Relaxed structures: Al2CS

In Al2CS, every Al atom was replaced by Sc, Ga or In. Each began in the structure of Al2CS, and the atoms and the lattice relaxed within its symmetry.

Al2CS (I-42d), relaxed in WC (GPAW):
{"group": "I-42d", "cell": {"a": 5.018, "c": 9.679}, "sites": [["Al", "8d", 0.1765, 0.75, 0.125], ["C", "4a", 0, 0, 0], ["S", "4b", 0, 0, 0.5]]}

Al2CS (I-42d), relaxed in OFR2 (VASP):
{"group": "I-42d", "cell": {"a": 5.008, "c": 9.688}, "sites": [["Al", "8d", 0.1775, 0.75, 0.125], ["C", "4a", 0, 0, 0], ["S", "4b", 0, 0, 0.5]]}

Sc2CS (I-42d), unstable to distortion according to a learned potential, relaxed in PBEsol (our DFT code):
{"group": "I-42d", "cell": {"a": 6.1, "c": 7.229}, "sites": [["C", "4a", 0, 0, 0], ["S", "4b", 0, 0, 0.5], ["Sc", "8d", 0.1933, 0.75, 0.125]]}

Sc2CS (I-42d), unstable to distortion according to a learned potential, relaxed in OFR2 (VASP):
{"group": "I-42d", "cell": {"a": 6.102, "c": 7.386}, "sites": [["C", "4a", 0, 0, 0], ["S", "4b", 0, 0, 0.5], ["Sc", "8d", 0.1933, 0.75, 0.125]]}

Sc2CS (I-42d), unstable to distortion according to a learned potential, relaxed in LDA (SIESTA):
{"group": "I-42d", "cell": {"a": 6.069, "c": 7.027}, "sites": [["C", "4a", 0, 0, 0], ["S", "4b", 0, 0, 0.5], ["Sc", "8d", 0.1944, 0.75, 0.125]]}

Ga2CS (I-42d), relaxed in WC (GPAW):
{"group": "I-42d", "cell": {"a": 5.104, "c": 9.894}, "sites": [["C", "4a", 0, 0, 0], ["Ga", "8d", 0.1788, 0.75, 0.125], ["S", "4b", 0, 0, 0.5]]}

Ga2CS (I-42d), relaxed in OFR2 (VASP):
{"group": "I-42d", "cell": {"a": 5.055, "c": 9.79}, "sites": [["C", "4a", 0, 0, 0], ["Ga", "8d", 0.1771, 0.75, 0.125], ["S", "4b", 0, 0, 0.5]]}

Ga2CS (I-42d), relaxed in LDA (SIESTA):
{"group": "I-42d", "cell": {"a": 5.038, "c": 9.736}, "sites": [["C", "4a", 0, 0, 0], ["Ga", "8d", 0.1758, 0.75, 0.125], ["S", "4b", 0, 0, 0.5]]}

In2CS (I-42d), relaxed in WC (GPAW):
{"group": "I-42d", "cell": {"a": 5.523, "c": 10.668}, "sites": [["C", "4a", 0, 0, 0], ["In", "8d", 0.1808, 0.75, 0.125], ["S", "4b", 0, 0, 0.5]]}

In2CS (I-42d), relaxed in OFR2 (VASP):
{"group": "I-42d", "cell": {"a": 5.545, "c": 10.707}, "sites": [["C", "4a", 0, 0, 0], ["In", "8d", 0.1813, 0.75, 0.125], ["S", "4b", 0, 0, 0.5]]}

Ga2CS (I-42d), held on the lattice of Al2CS, relaxed in WC (GPAW):
{"group": "I-42d", "cell": {"a": 5.018, "c": 9.679}, "sites": [["C", "4a", 0, 0, 0], ["Ga", "8d", 0.1804, 0.75, 0.125], ["S", "4b", 0, 0, 0.5]]}

Ga2CS (I-42d), held on the lattice of Al2CS, relaxed in OFR2 (VASP):
{"group": "I-42d", "cell": {"a": 5.008, "c": 9.687}, "sites": [["C", "4a", 0, 0, 0], ["Ga", "8d", 0.1779, 0.75, 0.125], ["S", "4b", 0, 0, 0.5]]}

Ga2CS (I-42d), held on the lattice of Al2CS, relaxed in LDA (SIESTA):
{"group": "I-42d", "cell": {"a": 4.992, "c": 9.614}, "sites": [["C", "4a", 0, 0, 0], ["Ga", "8d", 0.1768, 0.75, 0.125], ["S", "4b", 0, 0, 0.5]]}
